Relaxed structures: Mg2STe

The crystal structure of Mg2STe was changed from P3m1 to I-42d or R3m. The composition was held, and the atoms and the lattice relaxed within each structure's symmetry.

Mg2STe (P3m1), relaxed in PBEsol+D3 (SIESTA):
{"group": "P3m1", "cell": {"a": 4.282, "c": 6.895}, "sites": [["Mg", "1a", 0, 0, 0.0027], ["Mg", "1b", "1/3", "2/3", 0.437], ["S", "1b", "1/3", "2/3", 0.0828], ["Te", "1a", 0, 0, 0.5975]]}

Mg2STe (R3m), relaxed in PBEsol+D3 (SIESTA):
{"group": "R3m", "cell": {"a": 4.256, "c": 20.982}, "sites": [["Mg", "3a", 0, 0, 0.5197], ["Mg", "3a", 0, 0, 0.9997], ["S", "3a", 0, 0, 0.8832], ["Te", "3a", 0, 0, 0.3876]]}
